Relaxed structures: NbBGe2

In NbBGe2, every Ge atom was replaced by Si, Sn or Pb. Each began in the structure of NbBGe2, and the atoms and the lattice relaxed within its symmetry.

NbBSi2 (R3m), held on the lattice of NbBGe2, relaxed in PBEsol (VASP):
{"group": "R3m", "cell": {"a": 3.191, "c": 20.483}, "sites": [["B", "3a", 0, 0, 0.4426], ["Nb", "3a", 0, 0, 0.0389], ["Si", "3a", 0, 0, 0.1642], ["Si", "3a", 0, 0, 0.6044]]}
